Orthorhombic Sc2InAlN4 from first principles

Sc2InAlN4 was built from Sc3AlN4 (Pmmm; itself made from ScN by substitution) by replacing 33.3% of the Sc by In in an ordered pattern.

PBE: plane-wave DFT (VASP), gave the structure
G0W0@PBE: many-body GW (VASP), at the PBE geometry
MACE-MPA-0: machine-learned potential, relaxed for itself

Computing times, on virtual CPUs of a shared server
Method | k-points | One run
PBE (VASP) | 9×6×5 | 2.2 min on 1 CPU
r2SCAN (VASP) | 9×6×5 | 3.5 min on 2 CPUs
PBEsol0 (VASP) | 5×4×3 | 8.3 min on 6 CPUs
G0W0@PBE (VASP) | 4×3×2 | 8.9 min on 16 CPUs
MACE-MPA-0 | n/a | under 1 s on 1 CPU
One run is the wall time to compute the 8-atom cell from scratch, at fixed geometry with those k-points, plus any analysis of its bands, orbitals and charges, which differs between methods.

The G0W0@PBE gap is rough, as its k-mesh is coarse.

The crystal is orthorhombic (Pmmm). Its primitive cell in POSCAR format:
Sc2InAlN4
1.0
3.1315 0 0
0 4.5191 0
0 0 6.3423
N Al In Sc
4 1 1 2
Direct
0 0.5 0
0.5 0 0.7191
0 0.5 0.5
0.5 0 0.2809
0 0 0.5
0 0 0
0.5 0.5 0.7419
0.5 0.5 0.2581

Property | Method and value
Band gap (eV) | PBE gives 0.86, G0W0@PBE gives 1.72
Formation energy (eV/atom) | PBE gives −1.067, MACE-MPA-0 gives −1.132
Volume per atom (Å³) | PBE gives 11.22, MACE-MPA-0 gives 11.22
Bulk modulus (GPa) | PBE gives 194, MACE-MPA-0 gives 203
Harmonic-mean electron mass (m_e) | PBE gives 0.259
Harmonic-mean hole mass (m_e) | PBE gives 0.33

In PBE the gap is direct; the valence edge is mainly N p; the conduction edge is mainly Sc d. The hybrid PBEsol0 in the program VASP disagrees on the band gap, giving 2.63 eV. Local-orbital PBEsol in the program SIESTA disagrees on the formation energy, giving −1.480 eV/atom. PBE in the program GPAW has no result, as it didn't converge within the allowed steps.

At 0 K, PBE finds it unstable, with imaginary vibration at the zone centre (down to 124i cm⁻¹), though local-orbital PBEsol in the program SIESTA finds no imaginary vibration at the zone centre.